Relaxed structures: FeCoPd2

Films of FeCoPd2 with (100) faces were cut to different thicknesses. Each has the bulk's composition, and bare surfaces. Indices refer to the conventional cell of the ordered crystal (I4/mmm). On the tetragonal axes of the simpler crystal in which Fe and Co aren't told apart, (100) is of the type {110}. The in-plane lattice was held at the bulk's, and all atoms relaxed.

The (100) surface of FeCoPd2 (I4/mmm), 3.7 Å film, spin-polarized, relaxed in PBEsol:
8
Lattice="7.4345 0 0 0 3.7339 0 0 0 14.867" pbc="T T F"
Pd 1.94 0 6.474
Pd 5.495 0 6.474
Fe 0 1.867 6.593
Co 3.717 1.867 6.827
Co 0 0 8.04
Fe 3.717 0 8.274
Pd 1.778 1.867 8.393
Pd 5.657 1.867 8.393

The (100) surface of FeCoPd2 (I4/mmm), 5.6 Å film, spin-polarized, relaxed in PBEsol:
12
Lattice="7.4345 0 0 0 3.7339 0 0 0 16.7339" pbc="T T F"
Pd 1.859 0 6.472
Pd 5.575 0 6.472
Fe 0 1.867 6.64
Co 3.717 1.867 6.656
Co 0 0 8.367
Fe 3.717 0 8.367
Pd 1.86 1.867 8.367
Pd 5.575 1.867 8.367
Fe 0 1.867 10.094
Co 3.717 1.867 10.077
Pd 1.859 0 10.262
Pd 5.575 0 10.262

The (100) surface of FeCoPd2 (I4/mmm), 7.5 Å film, spin-polarized, relaxed in PBEsol:
16
Lattice="7.4345 0 0 0 3.7339 0 0 0 18.6009" pbc="T T F"
Pd 1.893 0 6.476
Pd 5.541 0 6.476
Fe 0 1.867 6.658
Co 3.717 1.867 6.672
Co 0 0 8.247
Fe 3.717 0 8.32
Pd 1.859 1.867 8.368
Pd 5.576 1.867 8.368
Pd 1.859 0 10.233
Pd 5.576 0 10.233
Fe 0 1.867 10.281
Co 3.717 1.867 10.354
Co 0 0 11.929
Fe 3.717 0 11.943
Pd 1.824 1.867 12.125
Pd 5.611 1.867 12.125
